Relaxed structures: LaYAl2O6

In LaYAl2O6, one Y atom in 4 was replaced by Zr or Ba. All runs used one cell of 40 atoms, in which the atoms and the lattice relaxed.

LaYAl2O6 (R32), relaxed in r2SCAN (VASP):
{"group": "R32", "cell": {"a": 5.317, "c": 12.899}, "sites": [["Al", "6c", 0, 0, 0.2497], ["La", "3b", 0, 0, 0.5], ["O", "9d", 0, 0.4317, 0], ["O", "9e", 0, 0.5468, 0.5], ["Y", "3a", 0, 0, 0]]}

Zr substituting for Y in LaYAl2O6 (R32), 1 in 4, spin-polarized, relaxed in r2SCAN (VASP):
{"group": "R32", "cell": {"a": 10.613, "c": 12.922}, "sites": [["Al", "6c", 0, 0, 0.2506], ["Al", "18f", 0.0012, 0.5003, 0.751], ["La", "3b", 0, 0, 0.5], ["La", "9e", 0, 0.4995, 0.5], ["O", "9d", 0, 0.2831, 0], ["O", "9d", 0, 0.792, 0], ["O", "9e", 0, 0.2272, 0.5], ["O", "9e", 0, 0.7254, 0.5], ["O", "18f", 0.0497, 0.8817, 0.6656], ["O", "18f", 0.0609, 0.1677, 0.1693], ["Y", "9d", 0, 0.4984, 0], ["Zr", "3a", 0, 0, 0]]}

Ba substituting for Y in LaYAl2O6 (R32), 1 in 4, relaxed in r2SCAN (VASP):
{"group": "R32", "cell": {"a": 10.689, "c": 12.985}, "sites": [["Al", "6c", 0, 0, 0.2523], ["Al", "18f", 0.0032, 0.5011, 0.2492], ["Ba", "3a", 0, 0, 0], ["La", "3b", 0, 0, 0.5], ["La", "9e", 0, 0.4998, 0.5], ["O", "9d", 0, 0.2799, 0], ["O", "9d", 0, 0.7587, 0], ["O", "9e", 0, 0.2278, 0.5], ["O", "9e", 0, 0.7319, 0.5], ["O", "18f", 0.0534, 0.889, 0.6648], ["O", "18f", 0.0671, 0.1733, 0.1734], ["Y", "9d", 0, 0.5062, 0]]}
